Relaxed structures: SnGeO2

In SnGeO2, every Sn atom was replaced by Mn, Fe, Ni or Pt. Each began in the structure of SnGeO2, and the atoms and the lattice relaxed within its symmetry.

SnGeO2 (P4/nmm), unstable to distortion according to a learned potential, relaxed in r2SCAN+rVV10 (VASP):
{"group": "P4/nmm", "origin": 2, "cell": {"a": 3.682, "c": 9.1}, "sites": [["Ge", "2c", 0.25, 0.25, 0.1248], ["O", "4f", 0.25, 0.75, 0.2342], ["Sn", "2c", 0.25, 0.25, 0.6349]]}

MnGeO2 (P4/nmm), spin-polarized, unstable to distortion according to a learned potential, relaxed in rev-vdW-DF2 (VASP):
{"group": "P4/nmm", "origin": 2, "cell": {"a": 3.796, "c": 7.906}, "sites": [["Ge", "2c", 0.25, 0.25, 0.1505], ["Mn", "2c", 0.25, 0.25, 0.6626], ["O", "4f", 0.25, 0.75, 0.2796]]}

FeGeO2 (P4/nmm), spin-polarized, not the ground state, unstable to distortion according to a learned potential, relaxed in rev-vdW-DF2 (VASP):
{"group": "P4/nmm", "origin": 2, "cell": {"a": 3.792, "c": 7.868}, "sites": [["Fe", "2c", 0.25, 0.25, 0.6692], ["Ge", "2c", 0.25, 0.25, 0.1544], ["O", "4f", 0.25, 0.75, 0.2825]]}

NiGeO2 (P4/nmm), unstable to distortion according to a learned potential, relaxed in rev-vdW-DF2 (VASP):
{"group": "P4/nmm", "origin": 2, "cell": {"a": 3.634, "c": 7.712}, "sites": [["Ge", "2c", 0.25, 0.25, 0.147], ["Ni", "2c", 0.25, 0.25, 0.6589], ["O", "4f", 0.25, 0.75, 0.2833]]}

PtGeO2 (P4/nmm), unstable to distortion according to a learned potential, relaxed in rev-vdW-DF2 (VASP):
{"group": "P4/nmm", "origin": 2, "cell": {"a": 3.479, "c": 8.599}, "sites": [["Ge", "2c", 0.25, 0.25, 0.1386], ["O", "4f", 0.25, 0.75, 0.2586], ["Pt", "2c", 0.25, 0.25, 0.5838]]}

FeGeO2 (P4/nmm), held on the lattice of SnGeO2, spin-polarized, relaxed in r2SCAN+rVV10 (VASP):
{"group": "P4/nmm", "origin": 2, "cell": {"a": 3.682, "c": 9.101}, "sites": [["Fe", "2c", 0.25, 0.25, 0.6707], ["Ge", "2c", 0.25, 0.25, 0.1469], ["O", "4f", 0.25, 0.75, 0.2562]]}

FeGeO2 (P4/nmm), held on the lattice of SnGeO2, spin-polarized, relaxed in rev-vdW-DF2 (VASP):
{"group": "P4/nmm", "origin": 2, "cell": {"a": 3.73, "c": 9.277}, "sites": [["Fe", "2c", 0.25, 0.25, 0.6885], ["Ge", "2c", 0.25, 0.25, 0.1555], ["O", "4f", 0.25, 0.75, 0.2683]]}
